Relaxed structures: Cs2La2SSe3

Biaxial strain was applied to Cs2La2SSe3 in the (0001) plane. Positive strain is tensile. The atoms and the rest of the lattice relaxed, so that the only stress is the imposed one.

Cs2La2SSe3 (P3m1), relaxed in r2SCAN+D3(BJ) (our DFT code):
{"group": "P3m1", "cell": {"a": 4.416, "c": 16.501}, "sites": [["Cs", "1a", 0, 0, 0.9992], ["Cs", "1b", "1/3", "2/3", 0.4918], ["La", "1c", "2/3", "1/3", 0.2382], ["La", "1c", "2/3", "1/3", 0.7458], ["S", "1b", "1/3", "2/3", 0.1498], ["Se", "1a", 0, 0, 0.3375], ["Se", "1a", 0, 0, 0.6475], ["Se", "1b", "1/3", "2/3", 0.8447]]}

Cs2La2SSe3 (P3m1), relaxed in rMS-RPBEl (VASP):
{"group": "P3m1", "cell": {"a": 4.488, "c": 16.848}, "sites": [["Cs", "1a", 0, 0, 0.9987], ["Cs", "1b", "1/3", "2/3", 0.4916], ["La", "1c", "2/3", "1/3", 0.2384], ["La", "1c", "2/3", "1/3", 0.7457], ["S", "1b", "1/3", "2/3", 0.1528], ["Se", "1a", 0, 0, 0.335], ["Se", "1a", 0, 0, 0.6505], ["Se", "1b", "1/3", "2/3", 0.8418]]}

Cs2La2SSe3 (P3m1), relaxed in WC (SIESTA):
{"group": "P3m1", "cell": {"a": 4.399, "c": 16.249}, "sites": [["Cs", "1a", 0, 0, 0.9994], ["Cs", "1b", "1/3", "2/3", 0.4917], ["La", "1c", "2/3", "1/3", 0.2379], ["La", "1c", "2/3", "1/3", 0.7458], ["S", "1b", "1/3", "2/3", 0.1489], ["Se", "1a", 0, 0, 0.3385], ["Se", "1a", 0, 0, 0.6464], ["Se", "1b", "1/3", "2/3", 0.8458]]}

Cs2La2SSe3 (P3m1), -0.75% biaxial strain in the (0001) plane, relaxed in r2SCAN (our DFT code):
{"group": "P3m1", "cell": {"a": 4.409, "c": 16.684}, "sites": [["Cs", "1a", 0, 0, 0.9991], ["Cs", "1b", "1/3", "2/3", 0.4918], ["La", "1c", "2/3", "1/3", 0.2383], ["La", "1c", "2/3", "1/3", 0.7458], ["S", "1b", "1/3", "2/3", 0.1501], ["Se", "1a", 0, 0, 0.3372], ["Se", "1a", 0, 0, 0.6478], ["Se", "1b", "1/3", "2/3", 0.8444]]}

Cs2La2SSe3 (P3m1), -0.75% biaxial strain in the (0001) plane, relaxed in PBEsol (our DFT code):
{"group": "P3m1", "cell": {"a": 4.353, "c": 16.37}, "sites": [["Cs", "1a", 0, 0, 0.9992], ["Cs", "1b", "1/3", "2/3", 0.4916], ["La", "1c", "2/3", "1/3", 0.238], ["La", "1c", "2/3", "1/3", 0.7458], ["S", "1b", "1/3", "2/3", 0.1498], ["Se", "1a", 0, 0, 0.3379], ["Se", "1a", 0, 0, 0.6471], ["Se", "1b", "1/3", "2/3", 0.8452]]}

Cs2La2SSe3 (P3m1), -0.75% biaxial strain in the (0001) plane, relaxed in rMS-RPBEl (VASP):
{"group": "P3m1", "cell": {"a": 4.454, "c": 16.921}, "sites": [["Cs", "1a", 0, 0, 0.9988], ["Cs", "1b", "1/3", "2/3", 0.4916], ["La", "1c", "2/3", "1/3", 0.2384], ["La", "1c", "2/3", "1/3", 0.7457], ["S", "1b", "1/3", "2/3", 0.1523], ["Se", "1a", 0, 0, 0.3354], ["Se", "1a", 0, 0, 0.65], ["Se", "1b", "1/3", "2/3", 0.8423]]}

Cs2La2SSe3 (P3m1), -0.75% biaxial strain in the (0001) plane, relaxed in WC (SIESTA):
{"group": "P3m1", "cell": {"a": 4.366, "c": 16.338}, "sites": [["Cs", "1a", 0, 0, 0.9994], ["Cs", "1b", "1/3", "2/3", 0.4917], ["La", "1c", "2/3", "1/3", 0.238], ["La", "1c", "2/3", "1/3", 0.7458], ["S", "1b", "1/3", "2/3", 0.1484], ["Se", "1a", 0, 0, 0.3389], ["Se", "1a", 0, 0, 0.646], ["Se", "1b", "1/3", "2/3", 0.8462]]}

Cs2La2SSe3 (P3m1), +0.75% biaxial strain in the (0001) plane, relaxed in r2SCAN (our DFT code):
{"group": "P3m1", "cell": {"a": 4.476, "c": 16.513}, "sites": [["Cs", "1a", 0, 0, 0.9991], ["Cs", "1b", "1/3", "2/3", 0.4917], ["La", "1c", "2/3", "1/3", 0.2382], ["La", "1c", "2/3", "1/3", 0.7458], ["S", "1b", "1/3", "2/3", 0.151], ["Se", "1a", 0, 0, 0.3363], ["Se", "1a", 0, 0, 0.6487], ["Se", "1b", "1/3", "2/3", 0.8435]]}

Cs2La2SSe3 (P3m1), +0.75% biaxial strain in the (0001) plane, relaxed in PBEsol (our DFT code):
{"group": "P3m1", "cell": {"a": 4.419, "c": 16.191}, "sites": [["Cs", "1a", 0, 0, 0.9992], ["Cs", "1b", "1/3", "2/3", 0.4915], ["La", "1c", "2/3", "1/3", 0.2379], ["La", "1c", "2/3", "1/3", 0.7458], ["S", "1b", "1/3", "2/3", 0.1508], ["Se", "1a", 0, 0, 0.3369], ["Se", "1a", 0, 0, 0.6481], ["Se", "1b", "1/3", "2/3", 0.8443]]}

Cs2La2SSe3 (P3m1), +0.75% biaxial strain in the (0001) plane, relaxed in rMS-RPBEl (VASP):
{"group": "P3m1", "cell": {"a": 4.521, "c": 16.773}, "sites": [["Cs", "1a", 0, 0, 0.9987], ["Cs", "1b", "1/3", "2/3", 0.4916], ["La", "1c", "2/3", "1/3", 0.2384], ["La", "1c", "2/3", "1/3", 0.7457], ["S", "1b", "1/3", "2/3", 0.1533], ["Se", "1a", 0, 0, 0.3345], ["Se", "1a", 0, 0, 0.651], ["Se", "1b", "1/3", "2/3", 0.8413]]}

Cs2La2SSe3 (P3m1), +0.75% biaxial strain in the (0001) plane, relaxed in WC (SIESTA):
{"group": "P3m1", "cell": {"a": 4.432, "c": 16.161}, "sites": [["Cs", "1a", 0, 0, 0.9994], ["Cs", "1b", "1/3", "2/3", 0.4916], ["La", "1c", "2/3", "1/3", 0.2379], ["La", "1c", "2/3", "1/3", 0.7458], ["S", "1b", "1/3", "2/3", 0.1494], ["Se", "1a", 0, 0, 0.338], ["Se", "1a", 0, 0, 0.6469], ["Se", "1b", "1/3", "2/3", 0.8454]]}

Cs2La2SSe3 (P3m1), +1.5% biaxial strain in the (0001) plane, relaxed in r2SCAN (our DFT code):
{"group": "P3m1", "cell": {"a": 4.509, "c": 16.428}, "sites": [["Cs", "1a", 0, 0, 0.9991], ["Cs", "1b", "1/3", "2/3", 0.4917], ["La", "1c", "2/3", "1/3", 0.2382], ["La", "1c", "2/3", "1/3", 0.7458], ["S", "1b", "1/3", "2/3", 0.1515], ["Se", "1a", 0, 0, 0.3359], ["Se", "1a", 0, 0, 0.6492], ["Se", "1b", "1/3", "2/3", 0.8431]]}

Cs2La2SSe3 (P3m1), +1.5% biaxial strain in the (0001) plane, relaxed in PBEsol (our DFT code):
{"group": "P3m1", "cell": {"a": 4.451, "c": 16.101}, "sites": [["Cs", "1a", 0, 0, 0.9992], ["Cs", "1b", "1/3", "2/3", 0.4915], ["La", "1c", "2/3", "1/3", 0.2379], ["La", "1c", "2/3", "1/3", 0.7458], ["S", "1b", "1/3", "2/3", 0.1513], ["Se", "1a", 0, 0, 0.3364], ["Se", "1a", 0, 0, 0.6486], ["Se", "1b", "1/3", "2/3", 0.8438]]}

Cs2La2SSe3 (P3m1), +1.5% biaxial strain in the (0001) plane, relaxed in r2SCAN+D3(BJ) (our DFT code):
{"group": "P3m1", "cell": {"a": 4.483, "c": 16.323}, "sites": [["Cs", "1a", 0, 0, 0.9992], ["Cs", "1b", "1/3", "2/3", 0.4917], ["La", "1c", "2/3", "1/3", 0.2381], ["La", "1c", "2/3", "1/3", 0.7458], ["S", "1b", "1/3", "2/3", 0.1507], ["Se", "1a", 0, 0, 0.3366], ["Se", "1a", 0, 0, 0.6484], ["Se", "1b", "1/3", "2/3", 0.8439]]}

Cs2La2SSe3 (P3m1), +1.5% biaxial strain in the (0001) plane, relaxed in rMS-RPBEl (VASP):
{"group": "P3m1", "cell": {"a": 4.555, "c": 16.7}, "sites": [["Cs", "1a", 0, 0, 0.9987], ["Cs", "1b", "1/3", "2/3", 0.4916], ["La", "1c", "2/3", "1/3", 0.2384], ["La", "1c", "2/3", "1/3", 0.7457], ["S", "1b", "1/3", "2/3", 0.1538], ["Se", "1a", 0, 0, 0.334], ["Se", "1a", 0, 0, 0.6515], ["Se", "1b", "1/3", "2/3", 0.8409]]}

Cs2La2SSe3 (P3m1), +1.5% biaxial strain in the (0001) plane, relaxed in WC (SIESTA):
{"group": "P3m1", "cell": {"a": 4.465, "c": 16.07}, "sites": [["Cs", "1a", 0, 0, 0.9994], ["Cs", "1b", "1/3", "2/3", 0.4916], ["La", "1c", "2/3", "1/3", 0.2379], ["La", "1c", "2/3", "1/3", 0.7458], ["S", "1b", "1/3", "2/3", 0.1499], ["Se", "1a", 0, 0, 0.3375], ["Se", "1a", 0, 0, 0.6473], ["Se", "1b", "1/3", "2/3", 0.845]]}

Cs2La2SSe3 (P3m1), +1.5% biaxial strain in the (0001) plane, other dimensions held, relaxed in r2SCAN (our DFT code):
{"group": "P3m1", "cell": {"a": 4.509, "c": 16.599}, "sites": [["Cs", "1a", 0, 0, 0.999], ["Cs", "1b", "1/3", "2/3", 0.4917], ["La", "1c", "2/3", "1/3", 0.2383], ["La", "1c", "2/3", "1/3", 0.7458], ["S", "1b", "1/3", "2/3", 0.1519], ["Se", "1a", 0, 0, 0.3355], ["Se", "1a", 0, 0, 0.6496], ["Se", "1b", "1/3", "2/3", 0.8427]]}

Cs2La2SSe3 (P3m1), +1.5% biaxial strain in the (0001) plane, other dimensions held, relaxed in PBEsol (our DFT code):
{"group": "P3m1", "cell": {"a": 4.451, "c": 16.28}, "sites": [["Cs", "1a", 0, 0, 0.9991], ["Cs", "1b", "1/3", "2/3", 0.4915], ["La", "1c", "2/3", "1/3", 0.238], ["La", "1c", "2/3", "1/3", 0.7458], ["S", "1b", "1/3", "2/3", 0.1517], ["Se", "1a", 0, 0, 0.3361], ["Se", "1a", 0, 0, 0.6491], ["Se", "1b", "1/3", "2/3", 0.8434]]}

Cs2La2SSe3 (P3m1), +1.5% biaxial strain in the (0001) plane, other dimensions held, relaxed in rMS-RPBEl (VASP):
{"group": "P3m1", "cell": {"a": 4.555, "c": 16.848}, "sites": [["Cs", "1a", 0, 0, 0.9986], ["Cs", "1b", "1/3", "2/3", 0.4915], ["La", "1c", "2/3", "1/3", 0.2385], ["La", "1c", "2/3", "1/3", 0.7457], ["S", "1b", "1/3", "2/3", 0.1541], ["Se", "1a", 0, 0, 0.3337], ["Se", "1a", 0, 0, 0.6519], ["Se", "1b", "1/3", "2/3", 0.8405]]}

Cs2La2SSe3 (P3m1), +1.5% biaxial strain in the (0001) plane, other dimensions held, relaxed in WC (SIESTA):
{"group": "P3m1", "cell": {"a": 4.465, "c": 16.249}, "sites": [["Cs", "1a", 0, 0, 0.9993], ["Cs", "1b", "1/3", "2/3", 0.4916], ["La", "1c", "2/3", "1/3", 0.238], ["La", "1c", "2/3", "1/3", 0.7458], ["S", "1b", "1/3", "2/3", 0.1503], ["Se", "1a", 0, 0, 0.3372], ["Se", "1a", 0, 0, 0.6478], ["Se", "1b", "1/3", "2/3", 0.8445]]}
